Ti4AuSiN2 (P-6m2)

The starting structure is a calculated one from the Open Quantum Materials Database.

r2SCAN: meta-GGA DFT (our DFT code), gave the structure
HSE06: hybrid DFT (our DFT code), relaxed for itself
PBEsol: plane-wave DFT (our DFT code), relaxed for itself

Computing times, on virtual CPUs of a shared AMD EPYC server
Method | k-points | One run
r2SCAN (our DFT code) | 13×13×3 | 50 s on 1 CPU
PBEsol (our DFT code) | 13×13×3 | 24 s on 1 CPU
mBEEF (VASP) | 13×13×3 | not given
TPSS (VASP) | 13×13×3 | not given
HISS (our DFT code) | 11×11×3 | 63 s on 4 CPUs
HSE06 (our DFT code) | 11×11×3 | 54 s on 4 CPUs
PBEsol+DMFT (w2dynamics) | 20×20×4 | not given
One run is the wall time to compute the 8-atom cell from scratch, at fixed geometry with those k-points, plus any analysis of its bands, orbitals and charges, which differs between methods. DMFT's k-points and times are for primitive cells, which can have fewer atoms, and one run covers its bands and all the iterations of its loop.

The resistivity is only the part that phonons cause in a perfect, ordered crystal, by the Boltzmann equation with harmonic phonons and no thermal expansion. In tests, half of 74 compounds measured 1.1 to 2 times r2SCAN's value, or 1.2 to 2.1 times PBEsol's, in part from their defects. A quarter measured more, carbides often several times as much, and a few about a third less than was computed. Spin-orbit coupling is left out, and can matter with Au: in tests with Ta, W, Re, Ir and Pt, leaving it out put the resistivity 4 to 36% low. The mean over directions is the inverse of the mean conductivity, and is near a polycrystal's value. HSE06 tends to make a metal's bands too wide and its moments too large, so a GGA is often nearer to measurement.

Property | r2SCAN | HSE06 | PBEsol
Formation energy (eV/atom) | −1.275 | −1.236 | −1.308
Volume per atom (Å³) | 12.81 | 12.64 | 12.54
Resistivity from phonons at 300 K (mean over directions), in μΩ cm | 33.3 | n/a | 30.5
Bulk modulus (GPa) | n/a | n/a | 195

It has no band gap in r2SCAN, and the states at the Fermi level are mainly Ti d. It has none in HISS or HSE06 either. Dynamical mean-field theory (PBEsol+DMFT in w2dynamics; U = 4.6 eV and J = 0.57 eV on Ti d; a static U of 6 eV on N p) describes the paramagnet at 600 K. Such results depend on U and J, and some true Mott insulators stay metals. The paramagnet is a Fermi liquid. It has a mass enhancement of 1.2 and no large unscreened d moment.

At 0 K, r2SCAN finds no imaginary vibration in a supercell of 400 atoms.

The crystal is hexagonal (P-6m2). Its primitive cell in fractional coordinates:
a, b, c = 3.005, 3.005, 13.101 Å; α, β, γ = 90°, 90°, 120°
N 0.6667 0.3333 0.2562
N 0.6667 0.3333 0.7438
Si 0.3333 0.6667 0.5
Ti 0 0 0.3469
Ti 0 0 0.6531
Ti 0.3333 0.6667 0.1709
Ti 0.3333 0.6667 0.8291
Au 0 0 0